Crystal record: K2O6ICl (Pm)

This crystal was built from KO3Cl (P21/m) by replacing 50% of the Cl by I in an ordered pattern.

Structure relaxed by PBEsol in the program VASP. Also run on that structure: the hybrid HSE06@PBE (GPAW). Relaxed separately: the machine-learned potential MACE-MPA-0.

Computing times, on virtual CPUs of a shared Intel Xeon server
Method | k-points | One run
PBEsol (VASP) | 5×4×4 | not given
mBJ (VASP) | 5×4×4 | not given
HSE06@PBE (GPAW) | 3×2×2 | 2 min on 2 CPUs
MACE-MPA-0 | n/a | under 1 s on 1 CPU
One run is the wall time to compute the 10-atom cell from scratch, at fixed geometry with those k-points, plus any analysis of its bands, orbitals and charges, which differs between methods.

Spin-orbit coupling is left out of the properties listed below, though the crystal holds I. The formation energy's elemental references include the I2 molecule.

Monoclinic, Pm (No. 6), with a = 4.407 Å, b = 6.028 Å, c = 7.194 Å, β = 107.5°
O 2c (0.859, 0.201, 0.709), 2c (0.164, 0.270, 0.309), 1a (0.306, 0, 0.915), 1b (0.626, 1/2, 0.081)
I 1b (0.061, 1/2, 0.140)
Cl 1a (0.953, 0, 0.839)
K 1b (0.346, 1/2, 0.672), 1a (0.662, 0, 0.317)

Property | Method and value
Band gap (eV) | PBEsol gives 3.75, HSE06@PBE gives 4.98
Formation energy (eV/atom) | PBEsol gives −0.956, MACE-MPA-0 gives −1.032
Volume per atom (Å³) | PBEsol gives 18.23, MACE-MPA-0 gives 20.33
Mean static permittivity | PBEsol gives 6.4
Bulk modulus (GPa) | PBEsol gives 19, MACE-MPA-0 gives 16
Mean electronic permittivity | PBEsol gives 2.71

In PBEsol the gap is nearly direct; the valence edge is mainly O p; the conduction edge is mainly I p and O p.

At 0 K, PBEsol finds no imaginary vibration at the zone centre, though MACE-MPA-0 finds it unstable, with imaginary vibration in a supercell of 80 atoms (down to 36i cm⁻¹).